Relaxed structures: Bi4Fe8SO17

A second S atom was put on O sites at different distances from the first, in S-doped Bi2Fe4O9. All runs used one cell of 30 atoms, in which the atoms and the lattice relaxed.

Bi4Fe8SO17 (Pm), spin-polarized, not the ground state, relaxed in r2SCAN:
{"group": "Pm", "cell": {"a": 8.201, "b": 6.149, "c": 8.381, "beta": 90.7}, "sites": [["Bi", "1a", 0.1924, 0, 0.6841], ["Bi", "1a", 0.3106, 0, 0.1693], ["Bi", "1a", 0.6627, 0, 0.827], ["Bi", "1a", 0.8188, 0, 0.3401], ["Fe", "1b", 0.1368, 0.5, 0.3348], ["Fe", "1b", 0.4263, 0.5, 0.8009], ["Fe", "1b", 0.6606, 0.5, 0.173], ["Fe", "1b", 0.8531, 0.5, 0.6726], ["Fe", "2c", 0.4978, 0.2542, 0.4949], ["Fe", "2c", 0.9852, 0.2472, 0.0037], ["O", "1a", 0.1392, 0, 0.9366], ["O", "1a", 0.3515, 0, 0.4274], ["O", "1a", 0.65, 0, 0.5663], ["O", "1a", 0.8439, 0, 0.078], ["O", "1b", 0.3569, 0.5, 0.4154], ["O", "1b", 0.5228, 0.5, 0.9977], ["O", "1b", 0.6147, 0.5, 0.6167], ["O", "1b", 0.8776, 0.5, 0.1037], ["O", "1b", 0.9675, 0.5, 0.4814], ["O", "2c", 0.1307, 0.2415, 0.2061], ["O", "2c", 0.3926, 0.2169, 0.7106], ["O", "2c", 0.6369, 0.2446, 0.3003], ["O", "2c", 0.8459, 0.2407, 0.8011], ["S", "1b", 0.1364, 0.5, 0.8417]]}

Bi4Fe8SO17 (Pm), spin-polarized, not the ground state, relaxed in PBEsol (doubtful):
{"group": "Pm", "cell": {"a": 7.93, "b": 5.963, "c": 8.301, "beta": 90.3}, "sites": [["Bi", "1a", 0.1634, 0, 0.3312], ["Bi", "1a", 0.317, 0, 0.8333], ["Bi", "1a", 0.6688, 0, 0.1643], ["Bi", "1a", 0.8386, 0, 0.6612], ["Fe", "1b", 0.1423, 0.5, 0.6643], ["Fe", "1b", 0.4118, 0.5, 0.1916], ["Fe", "1b", 0.6586, 0.5, 0.827], ["Fe", "1b", 0.8446, 0.5, 0.325], ["Fe", "2c", 0.4983, 0.2527, 0.5015], ["Fe", "2c", 0.9967, 0.2542, 0.999], ["O", "1a", 0.1289, 0, 0.0639], ["O", "1a", 0.3373, 0, 0.5758], ["O", "1a", 0.6577, 0, 0.4267], ["O", "1a", 0.8522, 0, 0.9267], ["O", "1b", 0.367, 0.5, 0.6034], ["O", "1b", 0.5221, 0.5, 0.0037], ["O", "1b", 0.6058, 0.5, 0.3559], ["O", "1b", 0.8728, 0.5, 0.9214], ["O", "1b", 0.969, 0.5, 0.5139], ["O", "2c", 0.1196, 0.2448, 0.8014], ["O", "2c", 0.3689, 0.2253, 0.3011], ["O", "2c", 0.6419, 0.2421, 0.6976], ["O", "2c", 0.8691, 0.2401, 0.1936], ["S", "1b", 0.1531, 0.5, 0.1226]]}

Bi2Fe4SO8 (Pm), close pair, spin-polarized, not the ground state, relaxed in r2SCAN:
{"group": "Pm", "cell": {"a": 8.001, "b": 6.283, "c": 8.308, "beta": 91.26}, "sites": [["Bi", "1a", 0.1739, 0, 0.6674], ["Bi", "1a", 0.3245, 0, 0.1654], ["Bi", "1a", 0.6755, 0, 0.8347], ["Bi", "1a", 0.8262, 0, 0.3326], ["Fe", "1b", 0.1345, 0.5, 0.3178], ["Fe", "1b", 0.4111, 0.5, 0.7964], ["Fe", "1b", 0.5888, 0.5, 0.2037], ["Fe", "1b", 0.8653, 0.5, 0.6822], ["Fe", "2c", 0.0001, 0.2324, 0], ["Fe", "2c", 0.5, 0.2497, 0.5], ["O", "1a", 0.1422, 0, 0.9258], ["O", "1a", 0.3484, 0, 0.4248], ["O", "1a", 0.6517, 0, 0.5752], ["O", "1a", 0.858, 0, 0.0742], ["O", "1b", 0.3824, 0.5, 0.3764], ["O", "1b", 0.4999, 0.5, 0.0001], ["O", "1b", 0.6176, 0.5, 0.6235], ["O", "1b", 0.9998, 0.5, 0.4999], ["O", "2c", 0.1356, 0.2324, 0.1968], ["O", "2c", 0.3681, 0.2283, 0.6982], ["O", "2c", 0.6321, 0.2283, 0.3019], ["O", "2c", 0.8643, 0.2324, 0.8033], ["S", "1b", 0.1312, 0.5, 0.8833], ["S", "1b", 0.8688, 0.5, 0.1164]]}

Bi2Fe4SO8 (Pm), close pair, spin-polarized, not the ground state, relaxed in PBEsol:
{"group": "Pm", "cell": {"a": 7.664, "b": 6.254, "c": 8.272, "beta": 90.05}, "sites": [["Bi", "1a", 0.1579, 0, 0.3354], ["Bi", "1a", 0.3379, 0, 0.8306], ["Bi", "1a", 0.6621, 0, 0.1694], ["Bi", "1a", 0.8421, 0, 0.6646], ["Fe", "1b", 0.1384, 0.5, 0.6844], ["Fe", "1b", 0.4054, 0.5, 0.2006], ["Fe", "1b", 0.5947, 0.5, 0.7994], ["Fe", "1b", 0.8616, 0.5, 0.3156], ["Fe", "2c", 0.5, 0.2532, 0.5], ["Fe", "2c", 0, 0.231, 0], ["O", "1a", 0.1478, 0, 0.0691], ["O", "1a", 0.3397, 0, 0.5714], ["O", "1a", 0.6603, 0, 0.4286], ["O", "1a", 0.8522, 0, 0.9309], ["O", "1b", 0.0001, 0.5, 0.5], ["O", "1b", 0.389, 0.5, 0.6394], ["O", "1b", 0.5001, 0.5, 0], ["O", "1b", 0.6111, 0.5, 0.3607], ["O", "2c", 0.1316, 0.2303, 0.8037], ["O", "2c", 0.3621, 0.2306, 0.3022], ["O", "2c", 0.6379, 0.2306, 0.6978], ["O", "2c", 0.8684, 0.2303, 0.1963], ["S", "1b", 0.134, 0.5, 0.1154], ["S", "1b", 0.866, 0.5, 0.8845]]}

Bi2Fe4SO8 (Pm), middle pair, spin-polarized, not the ground state, relaxed in r2SCAN:
{"group": "Pm", "cell": {"a": 8.318, "b": 6.144, "c": 8.484, "beta": 92.01}, "sites": [["Bi", "1a", 0.1902, 0, 0.6853], ["Bi", "1a", 0.325, 0, 0.1643], ["Bi", "1a", 0.6578, 0, 0.8323], ["Bi", "1a", 0.814, 0, 0.3423], ["Fe", "1b", 0.1659, 0.5, 0.3146], ["Fe", "1b", 0.4199, 0.5, 0.8036], ["Fe", "1b", 0.6644, 0.5, 0.1751], ["Fe", "1b", 0.833, 0.5, 0.6998], ["Fe", "2c", 0.4992, 0.2501, 0.4972], ["Fe", "2c", 0.9883, 0.2457, 0.0071], ["O", "1a", 0.1388, 0, 0.932], ["O", "1a", 0.3558, 0, 0.4215], ["O", "1a", 0.6473, 0, 0.5731], ["O", "1a", 0.8518, 0, 0.0862], ["O", "1b", 0.3693, 0.5, 0.4122], ["O", "1b", 0.526, 0.5, 0.9969], ["O", "1b", 0.6064, 0.5, 0.6274], ["O", "1b", 0.876, 0.5, 0.0974], ["O", "2c", 0.1489, 0.2434, 0.1936], ["O", "2c", 0.3878, 0.2188, 0.7075], ["O", "2c", 0.6285, 0.2416, 0.2981], ["O", "2c", 0.8393, 0.2361, 0.8127], ["S", "1b", 0.1326, 0.5, 0.8443], ["S", "1b", 0.9416, 0.5, 0.4591]]}

Bi2Fe4SO8 (Pm), middle pair, spin-polarized, not the ground state, relaxed in PBEsol (doubtful):
{"group": "Pm", "cell": {"a": 7.962, "b": 5.861, "c": 8.307, "beta": 93.16}, "sites": [["Bi", "1a", 0.1804, 0, 0.6652], ["Bi", "1a", 0.3433, 0, 0.1611], ["Bi", "1a", 0.6503, 0, 0.8464], ["Bi", "1a", 0.8274, 0, 0.3476], ["Fe", "1b", 0.1725, 0.5, 0.3131], ["Fe", "1b", 0.4006, 0.5, 0.8306], ["Fe", "1b", 0.6771, 0.5, 0.1921], ["Fe", "1b", 0.8417, 0.5, 0.6871], ["Fe", "2c", 0.5024, 0.2541, 0.5025], ["Fe", "2c", 0.9936, 0.2534, 0.0001], ["O", "1a", 0.1274, 0, 0.9263], ["O", "1a", 0.3603, 0, 0.4273], ["O", "1a", 0.64, 0, 0.5769], ["O", "1a", 0.8549, 0, 0.0842], ["O", "1b", 0.3706, 0.5, 0.4287], ["O", "1b", 0.5132, 0.5, 0.0215], ["O", "1b", 0.6245, 0.5, 0.599], ["O", "1b", 0.8748, 0.5, 0.0798], ["O", "2c", 0.1431, 0.2441, 0.1859], ["O", "2c", 0.3877, 0.2342, 0.6976], ["O", "2c", 0.6135, 0.2373, 0.3058], ["O", "2c", 0.8471, 0.2375, 0.8141], ["S", "1b", 0.1311, 0.5, 0.8602], ["S", "1b", 0.9352, 0.5, 0.4409]]}

Bi2Fe4SO8 (Pm), far pair, spin-polarized, not the ground state, relaxed in r2SCAN:
{"group": "Pm", "cell": {"a": 8.45, "b": 6.179, "c": 8.543, "beta": 90.0}, "sites": [["Bi", "1a", 0.162, 0, 0.7035], ["Bi", "1a", 0.338, 0, 0.2034], ["Bi", "1a", 0.6886, 0, 0.8128], ["Bi", "1a", 0.8113, 0, 0.3128], ["Fe", "1b", 0.168, 0.5, 0.3493], ["Fe", "1b", 0.332, 0.5, 0.8493], ["Fe", "1b", 0.6931, 0.5, 0.0836], ["Fe", "1b", 0.8068, 0.5, 0.5836], ["Fe", "2c", 0.0142, 0.2451, 0.0194], ["Fe", "2c", 0.4858, 0.2451, 0.5194], ["O", "1a", 0.0792, 0, 0.157], ["O", "1a", 0.4209, 0, 0.657], ["O", "1a", 0.5583, 0, 0.3657], ["O", "1a", 0.9417, 0, 0.8658], ["O", "1b", 0.0018, 0.5, 0.4901], ["O", "1b", 0.0996, 0.5, 0.1367], ["O", "1b", 0.4003, 0.5, 0.6367], ["O", "1b", 0.4982, 0.5, 0.9901], ["O", "2c", 0.2078, 0.2422, 0.8746], ["O", "2c", 0.2923, 0.2422, 0.3745], ["O", "2c", 0.7012, 0.2268, 0.6269], ["O", "2c", 0.7988, 0.2268, 0.1269], ["S", "1b", 0.628, 0.5, 0.3597], ["S", "1b", 0.8721, 0.5, 0.8596]]}

Bi2Fe4SO8 (Pm), far pair, spin-polarized, not the ground state, relaxed in PBEsol (doubtful):
{"group": "Pm", "cell": {"a": 8.006, "b": 5.881, "c": 8.291, "beta": 90.0}, "sites": [["Bi", "1a", 0.1627, 0, 0.3389], ["Bi", "1a", 0.3234, 0, 0.8426], ["Bi", "1a", 0.6627, 0, 0.1611], ["Bi", "1a", 0.8234, 0, 0.6574], ["Fe", "1b", 0.1566, 0.5, 0.6726], ["Fe", "1b", 0.4066, 0.5, 0.1837], ["Fe", "1b", 0.6565, 0.5, 0.8275], ["Fe", "1b", 0.9066, 0.5, 0.3163], ["Fe", "2c", 0.4928, 0.2525, 0.503], ["Fe", "2c", 0.9928, 0.2524, 0.997], ["O", "1a", 0.1269, 0, 0.0693], ["O", "1a", 0.349, 0, 0.5813], ["O", "1a", 0.627, 0, 0.4307], ["O", "1a", 0.849, 0, 0.9187], ["O", "1b", 0.3703, 0.5, 0.5861], ["O", "1b", 0.4948, 0.5, 0.9866], ["O", "1b", 0.8703, 0.5, 0.9139], ["O", "1b", 0.9953, 0.5, 0.5132], ["O", "2c", 0.1279, 0.2449, 0.8057], ["O", "2c", 0.365, 0.2339, 0.3131], ["O", "2c", 0.6279, 0.245, 0.6943], ["O", "2c", 0.865, 0.2339, 0.1869], ["S", "1b", 0.138, 0.5, 0.1341], ["S", "1b", 0.6381, 0.5, 0.3659]]}

Bi2Fe4O9 (Pmc21), spin-polarized, relaxed in r2SCAN:
{"group": "Pmc2_1", "cell": {"a": 6.039, "b": 8.07, "c": 8.45}, "sites": [["Bi", "2a", 0, 0.0725, 0.8265], ["Bi", "2a", 0, 0.4273, 0.1735], ["Fe", "2b", 0.5, 0.1028, 0.1671], ["Fe", "2b", 0.5, 0.3973, 0.8329], ["Fe", "4c", 0.2565, 0.25, 0.5001], ["O", "2a", 0, 0.1001, 0.5702], ["O", "2a", 0, 0.3999, 0.4297], ["O", "2b", 0.5, 0.1192, 0.5974], ["O", "2b", 0.5, 0.25, 0], ["O", "2b", 0.5, 0.3807, 0.4026], ["O", "4c", 0.2399, 0.1166, 0.2948], ["O", "4c", 0.24, 0.3835, 0.7052]]}

Bi2Fe4O9 (Pmc21), spin-polarized, relaxed in PBEsol (doubtful):
{"group": "Pmc2_1", "cell": {"a": 5.71, "b": 7.866, "c": 8.326}, "sites": [["Bi", "2a", 0, 0.0856, 0.8394], ["Bi", "2a", 0, 0.4143, 0.1606], ["Fe", "2b", 0.5, 0.0992, 0.1682], ["Fe", "2b", 0.5, 0.4008, 0.8318], ["Fe", "4c", 0.2588, 0.25, 0.5], ["O", "2a", 0, 0.1087, 0.575], ["O", "2a", 0, 0.3913, 0.425], ["O", "2b", 0.5, 0.12, 0.5869], ["O", "2b", 0.5, 0.2499, 0.9999], ["O", "2b", 0.5, 0.3801, 0.4131], ["O", "4c", 0.2424, 0.1198, 0.3065], ["O", "4c", 0.2424, 0.3803, 0.6934]]}
